Relaxed structures: PbSnO2

Sheets with different numbers of (001) layers were taken from layered PbSnO2, stacked as in the bulk. Each sheet stands free in vacuum, and its atoms and in-plane lattice relaxed.

A sheet of PbSnO2 (P4mm), 3 layers, relaxed in rev-vdW-DF2 (VASP):
12
Lattice="3.9158 0 0 0 3.9158 0 0 0 25.2398" pbc="T T F"
Pb 1.958 1.958 6.387
O 1.958 0 7.635
O 0 1.958 7.635
Sn 0 0 8.77
Pb 1.958 1.958 11.468
O 1.958 0 12.713
O 0 1.958 12.713
Sn 0 0 13.844
Pb 1.958 1.958 16.544
O 1.958 0 17.791
O 0 1.958 17.791
Sn 0 0 18.931
